Relaxed structures: In2Ga3As4Sb

One point defect at a time was put into In2Ga3As4Sb: Sb-on-Ga antisite (site 2 of 2); Li interstitial. The perfect cell has 30 atoms. Its lattice was held, and the atoms relaxed.

A neutral Sb-on-Ga antisite (site 2 of 2) in In2Ga3As4Sb (I-4m2), 30-atom cell, relaxed in r2SCAN:
{"group": "F222", "cell": {"a": 5.925, "b": 17.775, "c": 29.795}, "sites": [["As", "8h", 0.25, 0.25, 0.1388], ["As", "8h", 0.25, 0.25, 0.5461], ["As", "16k", 0.2235, 0.0925, 0.0504], ["As", "16k", 0.2455, 0.0834, 0.6373], ["Ga", "8f", 0, 0.1715, 0], ["Ga", "8g", 0, 0, 0.0939], ["Ga", "16k", 0.0006, 0.1689, 0.4071], ["In", "8g", 0, 0, 0.3097], ["In", "16k", 0.0009, 0.1656, 0.8095], ["Sb", "4b", 0, 0, 0.5], ["Sb", "4d", 0.25, 0.25, 0.75], ["Sb", "8i", 0.25, 0.0824, 0.25]]}

A neutral Sb-on-Ga antisite (site 2 of 2) in In2Ga3As4Sb (I-4m2), 30-atom cell, relaxed in PBEsol:
{"group": "F222", "cell": {"a": 5.914, "b": 17.743, "c": 29.667}, "sites": [["As", "8h", 0.25, 0.25, 0.1386], ["As", "8h", 0.25, 0.25, 0.5462], ["As", "16k", 0.2251, 0.0921, 0.0501], ["As", "16k", 0.2462, 0.0834, 0.6373], ["Ga", "8f", 0, 0.1716, 0], ["Ga", "8g", 0, 0, 0.0938], ["Ga", "16k", 0.0005, 0.1688, 0.5929], ["In", "8g", 0, 0, 0.3097], ["In", "16k", 0.0007, 0.1657, 0.8095], ["Sb", "4b", 0, 0, 0.5], ["Sb", "4d", 0.25, 0.25, 0.75], ["Sb", "8i", 0.25, 0.0825, 0.25]]}

A neutral Li interstitial in In2Ga3As4Sb (I-4m2), 30-atom cell, relaxed in r2SCAN:
{"group": "F222", "cell": {"a": 5.925, "b": 17.775, "c": 29.795}, "sites": [["As", "8g", 0, 0, 0.1127], ["As", "8g", 0, 0, 0.2956], ["As", "16k", 0.0004, 0.1662, 0.795], ["As", "16k", 0.0071, 0.1692, 0.3844], ["Ga", "4c", 0.25, 0.25, 0.25], ["Ga", "8h", 0.25, 0.25, 0.6608], ["Ga", "8i", 0.25, 0.0829, 0.75], ["Ga", "16k", 0.2469, 0.0827, 0.1596], ["In", "8h", 0.25, 0.25, 0.0602], ["In", "16k", 0.2372, 0.0873, 0.5634], ["Li", "4a", 0, 0, 0], ["Sb", "4b", 0, 0, 0.5], ["Sb", "8f", 0, 0.1651, 0]]}

A neutral Li interstitial in In2Ga3As4Sb (I-4m2), 30-atom cell, relaxed in PBEsol:
{"group": "F222", "cell": {"a": 5.914, "b": 17.743, "c": 29.667}, "sites": [["As", "8g", 0, 0, 0.1124], ["As", "8g", 0, 0, 0.2957], ["As", "16k", 0.0002, 0.1661, 0.795], ["As", "16k", 0.0078, 0.1694, 0.3845], ["Ga", "4c", 0.25, 0.25, 0.25], ["Ga", "8h", 0.25, 0.25, 0.6608], ["Ga", "8i", 0.25, 0.0829, 0.75], ["Ga", "16k", 0.2466, 0.0826, 0.1594], ["In", "8h", 0.25, 0.25, 0.0599], ["In", "16k", 0.2367, 0.0874, 0.5633], ["Li", "4a", 0, 0, 0], ["Sb", "4b", 0, 0, 0.5], ["Sb", "8f", 0, 0.1649, 0]]}
